Monoclinic La2PSe from first principles

La2PSe was built from La2AsSe (Pmmn) by rearranging the As and Se atoms into a pattern of space group C2/c, then replacing As by P.

Method
The geometry is from r2SCAN (our DFT code, 500 eV cutoff) under symmetry constraints. Single-point runs followed with the hybrid HSE06 (our DFT code).

Computing times, on virtual CPUs of a shared AMD EPYC server
Method | k-points | One run
r2SCAN (our DFT code) | 5×5×5 | 2.8 min on 2 CPUs
r2SCAN+SOC (our DFT code) | 5×5×5 | 2.2 min on 6 CPUs
HISS (our DFT code) | 5×5×5 | 2.3 min on 12 CPUs
HSE06 (our DFT code) | 5×5×5 | 99 s on 12 CPUs
One run is the wall time to compute the 16-atom cell from scratch, at fixed geometry with those k-points, plus any analysis of its bands, orbitals and charges, which differs between methods.

The formation energy's elemental references include orthorhombic P. HSE06 tends to make a metal's bands too wide and its moments too large, so a GGA is often nearer to measurement. The density of states is a broadened average over interpolated bands, and can be 20% or more from the value at the Fermi level itself. The k-mesh alone can make changes of about 3% in the density of states, so its trend here is hardly resolved.

Properties
Formation energy (eV/atom): r2SCAN gives −2.120
Volume per atom (Å³): r2SCAN gives 28.17
Density of states within 0.4 eV of E_F (states/eV per atom): r2SCAN gives 0.40, HSE06 gives 0.32

It has no band gap in r2SCAN, and the states at the Fermi level are mainly La d. It has none in HISS or HSE06 either. r2SCAN in the program GPAW has no result, as it didn't converge within the allowed steps.

Stability
At 0 K, the machine-learned potential PET-OMAD-S finds no imaginary vibration in a supercell of 64 atoms.

Structure
The crystal is monoclinic (C2/c). Its primitive cell in extended XYZ format, in Å:
16
Lattice="-4.2893 6.0756 0.0003 -4.3318 -6.1056 0.0003 4.3111 0.015 8.5844" pbc="T T T"
P -4.321 -3.06 1.068
P 2.156 0.008 7.558
P 0.011 3.045 5.411
P -6.466 -0.023 3.215
Se -4.3 3.03 1.122
Se -2.155 -0.008 7.504
Se -0.01 -3.045 5.358
Se -2.155 -0.008 3.267
La 0.001 0.08 1.093
La -4.311 -0.095 1.093
La -2.166 -3.133 7.533
La -2.143 3.118 7.533
La 0.107 0.079 5.386
La -4.417 -0.094 5.387
La -2.272 -3.132 3.239
La -2.038 3.117 3.239